Relaxed structures: Pb2BiTaO6

Biaxial strain was applied to Pb2BiTaO6 in the (001) plane. Positive strain is tensile. Indices refer to the conventional cell of the ordered crystal (Amm2). The atoms and the rest of the lattice relaxed, so that the only stress is the imposed one.

Pb2BiTaO6 (Amm2), +0.8% biaxial strain in the (001) plane, relaxed in PBE (VASP):
{"group": "Amm2", "cell": {"a": 8.175, "b": 6.445, "c": 6.794}, "sites": [["Bi", "2b", 0.5, 0, 0.4999], ["O", "4c", 0.2185, 0, 0.5833], ["O", "4d", 0, 0.2292, 0.3105], ["O", "4e", 0.5, 0.212, 0.808], ["Pb", "4c", 0.2677, 0, 0.9185], ["Ta", "2a", 0, 0, 0.4736]]}

Pb2BiTaO6 (Amm2), +1.6% biaxial strain in the (001) plane, relaxed in PBE (VASP):
{"group": "Amm2", "cell": {"a": 8.24, "b": 6.496, "c": 6.691}, "sites": [["Bi", "2b", 0.5, 0, 0.5], ["O", "4c", 0.2189, 0, 0.5823], ["O", "4d", 0, 0.2272, 0.3081], ["O", "4e", 0.5, 0.2091, 0.8081], ["Pb", "4c", 0.269, 0, 0.9214], ["Ta", "2a", 0, 0, 0.474]]}

Pb2BiTaO6 (Amm2), +2.4% biaxial strain in the (001) plane, relaxed in PBE (VASP):
{"group": "Amm2", "cell": {"a": 8.305, "b": 6.547, "c": 6.596}, "sites": [["Bi", "2b", 0.5, 0, 0.4999], ["O", "4c", 0.2192, 0, 0.5815], ["O", "4d", 0, 0.2251, 0.3059], ["O", "4e", 0.5, 0.2065, 0.8083], ["Pb", "4c", 0.2704, 0, 0.9242], ["Ta", "2a", 0, 0, 0.4744]]}

Pb2BiTaO6 (Amm2), +2.4% biaxial strain in the (001) plane, other dimensions held, relaxed in PBE (VASP):
{"group": "Amm2", "cell": {"a": 8.305, "b": 6.547, "c": 6.906}, "sites": [["Bi", "2b", 0.5, 0, 0.4983], ["O", "4c", 0.2179, 0, 0.5821], ["O", "4d", 0, 0.2252, 0.3155], ["O", "4e", 0.5, 0.2134, 0.8119], ["Pb", "4c", 0.2697, 0, 0.9108], ["Ta", "2a", 0, 0, 0.4751]]}
